Relaxed structures: Ta4Co5

The outermost plane of Co on both faces of a (100) film of Ta4Co5 was replaced by Ni, Ru or Rh. The film has 27 atoms in its cell. They relaxed, at the in-plane lattice that an earlier step gave it.

A (100) film of Ta4Co5, about 12 Å thick ({110} on the underlying cubic axes), relaxed in PBEsol:
27
Lattice="8.0098 0 0 0 3.7243 0 0 0 24.1232" pbc="T T F"
Ta 0 0 6.55
Co 2.627 0 6.948
Co 5.383 0 6.948
Co 4.005 1.862 7.984
Ta 1.514 1.862 8.056
Ta 6.496 1.862 8.056
Co 2.667 0 9.408
Co 5.342 0 9.408
Ta 0 0 9.625
Ta 4.005 1.862 10.44
Co 1.297 1.862 10.793
Co 6.713 1.862 10.793
Co 0 0 12.062
Ta 2.461 0 12.062
Ta 5.549 0 12.062
Co 1.297 1.862 13.331
Co 6.713 1.862 13.331
Ta 4.005 1.862 13.684
Ta 0 0 14.498
Co 2.667 0 14.715
Co 5.342 0 14.715
Ta 1.514 1.862 16.068
Co 4.005 1.862 16.139
Ta 6.496 1.862 16.068
Co 2.627 0 17.175
Co 5.383 0 17.175
Ta 0 0 17.573

A (100) film of Ta4Co5, about 12 Å thick ({110} on the underlying cubic axes), relaxed in r2SCAN:
27
Lattice="8.0098 0 0 0 3.7243 0 0 0 24.1232" pbc="T T F"
Ta 0 0 6.479
Co 2.632 0 6.907
Co 5.378 0 6.907
Ta 1.508 1.862 8.01
Co 4.005 1.862 7.98
Ta 6.502 1.862 8.01
Co 2.662 0 9.378
Co 5.348 0 9.378
Ta 0 0 9.609
Ta 4.005 1.862 10.431
Co 1.301 1.862 10.784
Co 6.709 1.862 10.784
Co 0 0 12.062
Ta 2.461 0 12.062
Ta 5.549 0 12.062
Co 1.301 1.862 13.339
Co 6.709 1.862 13.339
Ta 4.005 1.862 13.693
Ta 0 0 14.514
Co 2.662 0 14.745
Co 5.348 0 14.745
Ta 1.508 1.862 16.113
Co 4.005 1.862 16.143
Ta 6.502 1.862 16.113
Co 2.632 0 17.216
Co 5.378 0 17.216
Ta 0 0 17.645

A (100) film of Ta4Co5, about 12 Å thick ({110} on the underlying cubic axes), with Ni for the outermost Co, relaxed in PBEsol:
27
Lattice="8.0098 0 0 0 3.7243 0 0 0 24.0205" pbc="T T F"
Ta 0 0 6.66
Ni 2.771 0 6.88
Ni 5.238 0 6.88
Ta 1.549 1.862 8.005
Co 4.005 1.862 7.973
Ta 6.461 1.862 8.005
Co 2.707 0 9.384
Co 5.303 0 9.384
Ta 0 0 9.557
Ta 4.005 1.862 10.415
Co 1.298 1.862 10.732
Co 6.711 1.862 10.732
Co 0 0 12.01
Ta 2.447 0 12.01
Ta 5.563 0 12.01
Co 1.298 1.862 13.289
Co 6.711 1.862 13.289
Ta 4.005 1.862 13.606
Ta 0 0 14.463
Co 2.707 0 14.636
Co 5.303 0 14.636
Ta 1.549 1.862 16.015
Co 4.005 1.862 16.047
Ta 6.461 1.862 16.015
Ni 2.771 0 17.141
Ni 5.238 0 17.141
Ta 0 0 17.361

A (100) film of Ta4Co5, about 12 Å thick ({110} on the underlying cubic axes), with Ni for the outermost Co, relaxed in r2SCAN:
27
Lattice="8.0098 0 0 0 3.7243 0 0 0 24.0205" pbc="T T F"
Ta 0 0 6.583
Ni 2.77 0 6.836
Ni 5.24 0 6.836
Ta 1.541 1.862 7.965
Co 4.005 1.862 7.956
Ta 6.469 1.862 7.965
Co 2.703 0 9.364
Co 5.307 0 9.364
Ta 0 0 9.541
Ta 4.005 1.862 10.401
Co 1.302 1.862 10.723
Co 6.708 1.862 10.723
Co 0 0 12.01
Ta 2.448 0 12.01
Ta 5.561 0 12.01
Co 1.302 1.862 13.297
Co 6.708 1.862 13.297
Ta 4.005 1.862 13.62
Ta 0 0 14.48
Co 2.703 0 14.656
Co 5.307 0 14.656
Ta 1.541 1.862 16.056
Co 4.005 1.862 16.064
Ta 6.469 1.862 16.056
Ni 2.77 0 17.184
Ni 5.24 0 17.184
Ta 0 0 17.438

A (100) film of Ta4Co5, about 12 Å thick ({110} on the underlying cubic axes), with Ru for the outermost Co, relaxed in PBEsol:
27
Lattice="8.0098 0 0 0 3.7243 0 0 0 24.0205" pbc="T T F"
Ta 0 0 6.392
Ru 2.595 0 6.746
Ru 5.415 0 6.746
Co 4.005 1.862 7.933
Ta 1.485 1.862 8.001
Ta 6.525 1.862 8.001
Co 2.648 0 9.356
Co 5.361 0 9.356
Ta 0 0 9.581
Ta 4.005 1.862 10.376
Co 1.291 1.862 10.747
Co 6.719 1.862 10.747
Co 0 0 12.01
Ta 2.47 0 12.01
Ta 5.54 0 12.01
Co 1.291 1.862 13.274
Co 6.719 1.862 13.274
Ta 4.005 1.862 13.645
Ta 0 0 14.439
Co 2.648 0 14.664
Co 5.361 0 14.664
Ta 1.485 1.862 16.02
Ta 6.525 1.862 16.02
Co 4.005 1.862 16.088
Ru 2.595 0 17.274
Ru 5.415 0 17.274
Ta 0 0 17.629

A (100) film of Ta4Co5, about 12 Å thick ({110} on the underlying cubic axes), with Ru for the outermost Co, relaxed in r2SCAN:
27
Lattice="8.0098 0 0 0 3.7243 0 0 0 24.0205" pbc="T T F"
Ta 0 0 6.321
Ru 2.586 0 6.693
Ru 5.424 0 6.693
Co 4.005 1.862 7.921
Ta 1.478 1.862 7.96
Ta 6.532 1.862 7.96
Co 2.643 0 9.324
Co 5.367 0 9.324
Ta 0 0 9.57
Ta 4.005 1.862 10.361
Co 1.298 1.862 10.741
Co 6.711 1.862 10.741
Co 0 0 12.01
Ta 2.471 0 12.01
Ta 5.539 0 12.01
Co 1.298 1.862 13.279
Co 6.711 1.862 13.279
Ta 4.005 1.862 13.66
Ta 0 0 14.451
Co 2.643 0 14.697
Co 5.367 0 14.697
Ta 1.478 1.862 16.061
Co 4.005 1.862 16.099
Ta 6.532 1.862 16.061
Ru 2.586 0 17.328
Ru 5.424 0 17.328
Ta 0 0 17.699

A (100) film of Ta4Co5, about 12 Å thick ({110} on the underlying cubic axes), with Rh for the outermost Co, relaxed in PBEsol:
27
Lattice="8.0098 0 0 0 3.7243 0 0 0 24.0205" pbc="T T F"
Ta 0 0 6.406
Rh 2.601 0 6.716
Rh 5.409 0 6.716
Co 4.005 1.862 7.942
Ta 1.481 1.862 8.01
Ta 6.529 1.862 8.01
Co 2.669 0 9.344
Co 5.341 0 9.344
Ta 0 0 9.585
Ta 4.005 1.862 10.374
Co 1.306 1.862 10.747
Co 6.704 1.862 10.747
Co 0 0 12.01
Ta 2.467 0 12.01
Ta 5.543 0 12.01
Co 1.306 1.862 13.274
Co 6.704 1.862 13.274
Ta 4.005 1.862 13.646
Ta 0 0 14.436
Co 2.669 0 14.677
Co 5.341 0 14.677
Ta 1.481 1.862 16.01
Ta 6.529 1.862 16.01
Co 4.005 1.862 16.079
Rh 2.601 0 17.304
Rh 5.409 0 17.304
Ta 0 0 17.615

A (100) film of Ta4Co5, about 12 Å thick ({110} on the underlying cubic axes), with Rh for the outermost Co, relaxed in r2SCAN:
27
Lattice="8.0098 0 0 0 3.7243 0 0 0 24.0205" pbc="T T F"
Ta 0 0 6.341
Rh 2.594 0 6.665
Rh 5.415 0 6.665
Co 4.005 1.862 7.93
Ta 1.477 1.862 7.974
Ta 6.533 1.862 7.974
Co 2.665 0 9.319
Co 5.345 0 9.319
Ta 0 0 9.571
Ta 4.005 1.862 10.362
Co 1.312 1.862 10.739
Co 6.698 1.862 10.739
Co 0 0 12.01
Ta 2.468 0 12.01
Ta 5.542 0 12.01
Co 1.312 1.862 13.281
Co 6.698 1.862 13.281
Ta 4.005 1.862 13.659
Ta 0 0 14.45
Co 2.665 0 14.701
Co 5.345 0 14.701
Ta 1.477 1.862 16.047
Ta 6.533 1.862 16.047
Co 4.005 1.862 16.091
Rh 2.594 0 17.356
Rh 5.415 0 17.356
Ta 0 0 17.679
